Crystal record: MnNiAsBr (P3m1)

The starting structure is that of MnTe (P6_3/mmc), with Te replaced by equal parts of As and Br and half of the Mn replaced by Ni in one ordered arrangement.

Method
VASP relaxed the cell in PBEsol, with PBE PAW potentials (Mn_pv, Ni, As, Br), a 500 eV cutoff, Gaussian smearing of 0.1 eV. A copy was also relaxed with the machine-learned potential PET-OMat-S.

Computing times, on virtual CPUs of a shared server
Method | k-points | One run
PBEsol (VASP) | 12×12×6 | 4.4 min on 2 CPUs
PET-OMat-S | n/a | under 1 s on 1 CPU
One run is the wall time to compute the 4-atom cell from scratch, at fixed geometry with those k-points, plus any analysis of its bands, orbitals and charges, which differs between methods.

A machine-learned potential finds that this structure, once disturbed, distorts and gains at least 83 meV per atom. The density of states is a broadened average over interpolated bands, and can be 20% or more from the value at the Fermi level itself. The formation energy's elemental references include the Br2 molecule and antiferromagnetic fcc Mn. The Fermi velocity is from interpolated bands, which at times puts it 10 to 20% too low. The spins were started parallel, and another order may lie lower.

Structure
The crystal is trigonal (P3m1). Its primitive cell in JSON:
{"lattice_angstrom": [[3.5668, 0.0, 0.0], [-1.7834, 3.0889, 0.0], [0.0, 0.0, 6.1559]], "species": ["Mn", "Ni", "As", "Br"], "fractional": [[0.0, 0.0, 0.5375], [0.0, 0.0, 0.9449], [0.6667, 0.3333, 0.7627], [0.3333, 0.6667, 0.255]]}

Properties
Property | PBEsol | PET-OMat-S
Formation energy (eV/atom) | −0.142 | −0.196
Spin moment per atom (μB) | 0.75 | n/a
Volume per atom (Å³) | 16.96 | 19.92
Density of states at E_F (states/eV per atom) | 0.52 | n/a
Mean Fermi velocity (10⁵ m/s) | 2.8 | n/a

It has no band gap in PBEsol, and the states at the Fermi level are mainly Ni d and Mn d. Local-orbital PBE in the program CP2K has no result, as it failed a test of convergence.

Stability
At 0 K, PET-OMat-S finds it unstable against strain.